Relaxed structures: ZrCuAl

A uniaxial stress strained ZrCuAl along [010]. Positive strain is tensile. Indices refer to the conventional cell of the ordered crystal (Imma). On the cubic axes of the simpler crystal in which Al and Cu aren't told apart, [010] is of the type <110>. The atoms and the rest of the lattice relaxed, so that the only stress is the imposed one.

ZrCuAl (Imma), -3% uniaxial strain along [010], relaxed in r2SCAN (VASP):
{"group": "Imma", "cell": {"a": 5.087, "b": 5.15, "c": 7.278}, "sites": [["Al", "4c", 0.25, 0.25, 0.25], ["Cu", "4b", 0, 0, 0.5], ["Zr", "4e", 0, 0.25, 0.8758]]}

ZrCuAl (Imma), -3% uniaxial strain along [010], relaxed in PBEsol (VASP):
{"group": "Imma", "cell": {"a": 5.068, "b": 5.112, "c": 7.234}, "sites": [["Al", "4c", 0.25, 0.25, 0.25], ["Cu", "4b", 0, 0, 0.5], ["Zr", "4e", 0, 0.25, 0.8761]]}

ZrCuAl (Imma), -1.5% uniaxial strain along [010], relaxed in r2SCAN (VASP):
{"group": "Imma", "cell": {"a": 5.131, "b": 5.165, "c": 7.258}, "sites": [["Al", "4b", 0, 0, 0.5], ["Cu", "4c", 0.25, 0.25, 0.25], ["Zr", "4e", 0, 0.25, 0.8744]]}

ZrCuAl (Imma), -1.5% uniaxial strain along [010], relaxed in PBEsol (VASP):
{"group": "Imma", "cell": {"a": 5.094, "b": 5.146, "c": 7.211}, "sites": [["Al", "4b", 0, 0, 0.5], ["Cu", "4c", 0.25, 0.25, 0.25], ["Zr", "4e", 0, 0.25, 0.8739]]}

ZrCuAl (Imma), +1.5% uniaxial strain along [010], relaxed in r2SCAN (VASP):
{"group": "Imma", "cell": {"a": 5.098, "b": 5.323, "c": 7.218}, "sites": [["Al", "4b", 0, 0, 0.5], ["Cu", "4c", 0.25, 0.25, 0.25], ["Zr", "4e", 0, 0.25, 0.8748]]}

ZrCuAl (Imma), +1.5% uniaxial strain along [010], relaxed in PBEsol (VASP):
{"group": "Imma", "cell": {"a": 5.062, "b": 5.303, "c": 7.166}, "sites": [["Al", "4b", 0, 0, 0.5], ["Cu", "4c", 0.25, 0.25, 0.25], ["Zr", "4e", 0, 0.25, 0.8741]]}

ZrCuAl (Imma), +3% uniaxial strain along [010], relaxed in r2SCAN (VASP):
{"group": "Imma", "cell": {"a": 5.082, "b": 5.401, "c": 7.198}, "sites": [["Al", "4b", 0, 0, 0.5], ["Cu", "4c", 0.25, 0.25, 0.25], ["Zr", "4e", 0, 0.25, 0.8751]]}

ZrCuAl (Imma), +3% uniaxial strain along [010], relaxed in PBEsol (VASP):
{"group": "Imma", "cell": {"a": 5.046, "b": 5.381, "c": 7.144}, "sites": [["Al", "4b", 0, 0, 0.5], ["Cu", "4c", 0.25, 0.25, 0.25], ["Zr", "4e", 0, 0.25, 0.8742]]}

ZrCuAl (Imma), +3% uniaxial strain along [010], other dimensions held, relaxed in r2SCAN (VASP):
{"group": "Imma", "cell": {"a": 5.114, "b": 5.401, "c": 7.238}, "sites": [["Al", "4b", 0, 0, 0.5], ["Cu", "4c", 0.25, 0.25, 0.25], ["Zr", "4e", 0, 0.25, 0.875]]}

ZrCuAl (Imma), +3% uniaxial strain along [010], other dimensions held, relaxed in PBEsol (VASP):
{"group": "Imma", "cell": {"a": 5.079, "b": 5.381, "c": 7.191}, "sites": [["Al", "4b", 0, 0, 0.5], ["Cu", "4c", 0.25, 0.25, 0.25], ["Zr", "4e", 0, 0.25, 0.8742]]}
